Relaxed structures: MgPbS2

In MgPbS2, every Pb atom was replaced by Cd, Sn or Hg. Each began in the structure of MgPbS2, and the atoms and the lattice relaxed within its symmetry.

MgCdS2 (P4/mmm), relaxed in PBEsol (VASP):
{"group": "P4/mmm", "cell": {"a": 3.756, "c": 5.316}, "sites": [["Cd", "1a", 0, 0, 0], ["Mg", "1d", 0.5, 0.5, 0.5], ["S", "1b", 0, 0, 0.5], ["S", "1c", 0.5, 0.5, 0]]}

MgSnS2 (P4/mmm), held on the lattice of MgPbS2, relaxed in PBEsol (VASP):
{"group": "P4/mmm", "cell": {"a": 3.978, "c": 5.618}, "sites": [["Mg", "1d", 0.5, 0.5, 0.5], ["S", "1b", 0, 0, 0.5], ["S", "1c", 0.5, 0.5, 0], ["Sn", "1a", 0, 0, 0]]}
